SrV2P4O14 (P-1)

The starting structure is Materials Project mp-505345.

Method
VASP relaxed the atoms and the lattice in PBE+U, with PBE PAW potentials (O, P, V_pv, Sr_sv), a 520 eV cutoff, Gaussian smearing of 0.05 eV, U = 3.25 eV on V d and 5×3×3 k-points along the computed cell's own vectors. r2SCAN was run once at that geometry, with no U, from the same starting spins. The spins are collinear and spin–orbit coupling is left out, so no moment has an orbital part. An atom's moment is the part within a sphere round it, so the atoms' moments needn't add up to the cell's. In a test, such moments on V to Ni lay typically 0.2 to 0.4 μB from measured ordered moments. In a test, a search of spin orders like the one below ended with antiparallel spins for three in four known antiferromagnets, and with parallel ones for seven in eight ferromagnets.

Computing times, on virtual CPUs of a shared server
Method | k-points | Work | Runs | Total CPU time
PBE+U (VASP) | 5×3×3 | 1 cell of 21 atoms, relaxed | 3 | 2.6 h
r2SCAN (VASP) | 5×3×3 | 1 cell of 21 atoms, fixed geometry | 1 | 98 min
A total includes any relaxation, mostly from another method's geometry, and further runs for band edges, spin states, other properties or references, whose cells and meshes can differ.

The PBE+U formation energy is against the pure elements, each relaxed by the same method but with no U on V. It includes the fitted corrections of Wang et al. (2021) that the Materials Project uses: −0.687 eV for each O and −1.700 eV for each V. In a test on known compounds, such values lay typically 0.05 eV per atom from measured enthalpies, and over 0.18 in one case of ten. It doesn't show whether the crystal is stable against other compounds.

Structure
The crystal is triclinic, P-1 (No. 2), with a = 4.892 Å, b = 7.188 Å, c = 8.074 Å, α = 89.5°, β = 87.1°, γ = 74.1°. These and the sites are of the conventional cell, and the computed one has 21 atoms.

Element | Site | Position | Spin moment in PBE+U (μB) | Spin moment in r2SCAN (μB)
O | 2i | 0.0797, 0.2124, 0.3588 | 0.00 | 0.00
O | 2i | 0.2824, 0.4515, 0.2021 | −0.01 | −0.01
O | 2i | 0.8671, 0.3459, 0.0933 | −0.01 | −0.01
O | 2i | 0.2076, 0.4381, 0.6533 | 0.00 | 0.00
O | 2i | 0.5176, 0.7658, 0.1135 | 0.00 | 0.01
O | 2i | 0.1785, 0.0928, 0.7108 | 0.00 | 0.00
O | 2i | 0.6211, 0.1674, 0.5751 | 0.00 | −0.01
P | 2i | 0.0167, 0.3881, 0.2489 | 0.01 | 0.01
P | 2i | 0.3838, 0.2224, 0.7075 | 0.00 | 0.00
V | 1e | 1/2, 1/2, 0 | 1.91 | 1.87
V | 1b | 0, 0, 1/2 | 1.89 | 1.85
Sr | 1a | 0, 0, 0 | 0.00 | 0.00

Results
Net spin moment of the 21-atom cell: PBE+U gives 4.00 μB, r2SCAN gives 4.00 μB
Formation energy: PBE+U gives −2.858 eV/atom
Volume: PBE+U gives 12.99 Å³ per atom

In PBE+U the state given has parallel spins, and a gap at the computed k-points. Its spins started with sizes of 3 μB on V. The crystal was first relaxed from a start with parallel spins, and one other pattern of signs was then tried at that geometry. The first state is the one given. The other had antiparallel spins that cancel, and lay within 1 meV per atom of V of it, above or below. So small a difference leaves the true order open. The relaxation kept the symmetry of the atoms and their starting spins. Any distortions of under 0.02 Å were then averaged out.